Tetragonal MnPd3Ni12 from first principles

This crystal was derived from MnCo3Ni12 (P4/mmm) by replacing Co by Pd.

The DFT code relaxed the cell in PBEsol, with the DFT code's soft PAW datasets, plane waves to 420 eV, Gaussian smearing of 0.1 eV. That geometry also served for the hybrid HSE06. A copy was also relaxed with the machine-learned potential PET-OMat-S and r2SCAN.

Computing times, on virtual CPUs of a shared AMD EPYC server
Method | k-points | One run
PBEsol | 10×10×3 | 1.9 min on 2 CPUs
r2SCAN | 10×10×3 | 88 s on 2 CPUs
HSE06 | 10×10×3 | 2.8 min on 16 CPUs
HISS | 10×10×3 | 3.3 min on 16 CPUs
PET-OMat-S | n/a | under 1 s on 1 CPU
One run is the wall time to compute the 16-atom cell from scratch, at fixed geometry with those k-points, plus any analysis of its bands, orbitals and charges, which differs between methods.

The formation energy's elemental references include antiferromagnetic fcc Mn. HSE06 tends to make a metal's bands too wide and its moments too large, so a GGA is often nearer to measurement. The density of states is a broadened average over interpolated bands, and can be 20% or more from the value at the Fermi level itself. The spins were started parallel, and another order may lie lower. A review of the runs doubts the spin moment per atom and density of states from HISS, as the run may have ended in a false, metastable or unconverged electronic or spin state.

Property | PBEsol | HSE06 | PET-OMat-S | r2SCAN
Formation energy (eV/atom) | 0.013 | n/a | −0.008 | −0.023
Spin moment per atom (μB) | 0.74 | 0.93 | n/a | 0.86
Volume per atom (Å³) | 11.36 | n/a | 11.82 | 11.62
Bulk modulus (GPa) | n/a | n/a | 183 | n/a
Density of states within 0.4 eV of E_F (states/eV per atom) | 1.43 | 0.37 | n/a | 1.00

It has no band gap in PBEsol, and the states at the Fermi level are mainly Ni d. It has none in HSE06 or HISS either.

At 0 K, PET-OMat-S finds no imaginary vibration in a supercell of 64 atoms.

The crystal is tetragonal (P4/mmm). Its primitive cell in POSCAR format:
MnPd3Ni12
1.0
3.5679 0 0
0 3.5679 0
0 0 14.2781
Mn Pd Ni
1 3 12
Direct
0 0 0
0 0 0.5
0 0 0.2481
0 0 0.7519
0.5 0.5 0
0.5 0.5 0.5
0.5 0.5 0.2464
0.5 0.5 0.7536
0 0.5 0.12
0 0.5 0.88
0.5 0 0.12
0.5 0 0.88
0 0.5 0.3738
0 0.5 0.6262
0.5 0 0.3738
0.5 0 0.6262